Tetragonal SrMnNO2 from first principles

SrMnNO2 was modelled from SrFeNO2 (P4/mmm; itself made from SrFeO3 by substitution) by replacing Fe by Mn.

VASP relaxed the cell in PBE, with PBE PAW potentials (N, O, Mn_pv, Sr_sv), a 520 eV cutoff, Gaussian smearing of 0.1 eV. That geometry also served for r2SCAN (VASP). A copy was also relaxed with the machine-learned potential PET-OMat-S.

Computing times, on virtual CPUs of a shared server
Method | k-points | One run
PBE (VASP) | 10×10×11 | 3.2 min on 1 CPU
r2SCAN (VASP) | 10×10×11 | 4.6 min on 2 CPUs
PET-OMat-S | n/a | under 1 s on 1 CPU
One run is the wall time to compute the 5-atom cell from scratch, at fixed geometry with those k-points, plus any analysis of its bands, orbitals and charges, which differs between methods.

The density of states is a broadened average over interpolated bands, and can be 20% or more from the value at the Fermi level itself. The formation energy's elemental references include antiferromagnetic fcc Mn. Bulk SrMnNO2 was computed with parallel spins. At its relaxed geometry under PBE, the lower of two antiparallel starts ends within 15 meV per magnetic atom, so the true order is left open.

The crystal is tetragonal, P4/mmm (No. 123), with a = 3.983 Å, c = 3.626 Å. Its sites are N 1c (1/2, 1/2, 0); O 2e (0, 1/2, 1/2); Mn 1d (1/2, 1/2, 1/2); Sr 1a (0, 0, 0).

Formation energy (eV/atom): PBE gives −1.469
Spin moment per atom (μB): PBE gives 0.39, r2SCAN gives 0.40
Volume per atom (Å³): PBE gives 11.51, PET-OMat-S gives 12.16
Bulk modulus (GPa): PET-OMat-S gives 101
Density of states at E_F (states/eV per atom): PBE gives 0.28, r2SCAN gives 0.18

It has no band gap in PBE, and the states at the Fermi level are mainly Mn d and N p.

At 0 K, PET-OMat-S finds no imaginary vibration in a supercell of 40 atoms.